Ta2Ru3IrCo2 (Pmm2)

The starting structure is that of TaCo3 (Pm-3m), with 1/2 of the Co replaced by Ru and 1/6 of the Co replaced by Ir in one ordered arrangement.

How was it computed?
The geometry is from r2SCAN (VASP, 450 eV cutoff) under symmetry constraints. Values from PBEsol (VASP) and the machine-learned potential SevenNet-0 follow a separate relaxation.

Computing times, on virtual CPUs of a shared Intel Xeon server
Method | k-points | One run
r2SCAN (VASP) | 10×10×5 | not given
r2SCAN (GPAW) | 10×10×5 | 8.1 min on 8 CPUs
PBEsol (VASP) | 10×10×5 | not given
OFR2 (VASP) | 10×10×5 | not given
SevenNet-0 | n/a | under 1 s on 1 CPU
One run is the wall time to compute the 8-atom cell from scratch, at fixed geometry with those k-points, plus any analysis of its bands, orbitals and charges, which differs between methods.

The properties listed below are for a state with no moment on Co. The density of states is a broadened average over interpolated bands, and can be 20% or more from the value at the Fermi level itself.

Where are the atoms?
data_Ta2Ru3IrCo2
_symmetry_space_group_name_H-M 'Pmm2'
_symmetry_Int_Tables_number 25
_cell_length_a 3.8
_cell_length_b 3.846
_cell_length_c 7.522
_cell_angle_alpha 90
_cell_angle_beta 90
_cell_angle_gamma 90
loop_
_atom_site_label
_atom_site_fract_x
_atom_site_fract_y
_atom_site_fract_z
Co1 0.5 0 0.7568
Co2 0.5 0.5 0.9953
Ru1 0 0.5 0.7551
Ru2 0.5 0 0.2436
Ru3 0.5 0.5 0.5082
Ta1 0 0 0.9922
Ta2 0 0 0.5061
Ir1 0 0.5 0.2428

What does the calculation predict?
Method | Formation energy (eV/atom) | Volume per atom (Å³) | Bulk modulus (GPa) | Density of states at E_F (states/eV per atom)
r2SCAN | −0.247 | 13.74 | n/a | 0.92
PBEsol | −0.293 | 13.52 | n/a | 0.97
SevenNet-0 | −0.261 | 14.11 | 250 | n/a

It has no band gap in r2SCAN, and the states at the Fermi level are mainly Ru d and Co d.

What is known of its stability?
At 0 K, SevenNet-0 finds no imaginary vibration in a supercell of 32 atoms.